Computed properties of Zn3HfTi2N6 (C2/m)

This crystal was built from Mg3HfTi2N6 (C2/m) by replacing Mg by Zn.

How was it computed?
HSE06: hybrid DFT (our DFT code), gave the structure
r2SCAN: meta-GGA DFT (our DFT code), relaxed for itself
PET-OMat-S: machine-learned potential, relaxed for itself
LAK: meta-GGA DFT (VASP), at the HSE06 geometry

Computing times, on virtual CPUs of a shared AMD EPYC server
Method | k-points | One run
HSE06 (our DFT code) | 6×6×5 | 75 s on 4 CPUs
r2SCAN (our DFT code) | 6×6×5 | 63 s on 1 CPU
LAK (VASP) | 6×6×5 | not given
RS-DDH (VASP) | 3×3×3 | not given
PET-OMat-S | n/a | under 1 s on 1 CPU
One run is the wall time to compute the 12-atom cell from scratch, at fixed geometry with those k-points, plus any analysis of its bands, orbitals and charges, which differs between methods. One run of RS-DDH (VASP) leaves out the run for its permittivity.

A machine-learned potential finds that this structure, once disturbed, distorts and gains at least 81 meV per atom.

Where are the atoms?
{"space_group": "C2/m (No. 12)", "abc_angstrom": [5.332, 9.274, 5.259], "angles": [90, 109, 90], "sites": [["N", "4i", 0.2287, 0, 0.7294], ["N", "8j", 0.2543, 0.1724, 0.2733], ["Zn", "2a", 0, 0, 0], ["Zn", "4g", 0, 0.3276, 0], ["Ti", "4h", 0, 0.1663, 0.5], ["Hf", "2d", 0, 0.5, 0.5]]}

Hf has 6 N at 2.16 Å; Ti has 6 N at 2.08 to 2.09 Å; Zn has 6 N at 2.15 to 2.31 Å.

What does the calculation predict?
Property | HSE06 | r2SCAN | PET-OMat-S | LAK
Band gap (eV) | 1.80 | 1.01 | n/a | 1.28
Formation energy (eV/atom) | −0.885 | −0.981 | −0.830 | n/a
Volume per atom (Å³) | 10.24 | 10.27 | 10.78 | n/a
Harmonic-mean electron mass (m_e) | n/a | n/a | n/a | 0.766
Highest TO phonon at Γ (cm⁻¹) | 695 | 682 | 687 | n/a

In HSE06 the gap is indirect.

What is known of its stability?
At 0 K, HSE06 finds it unstable, with imaginary vibration at the zone centre (down to 109i cm⁻¹).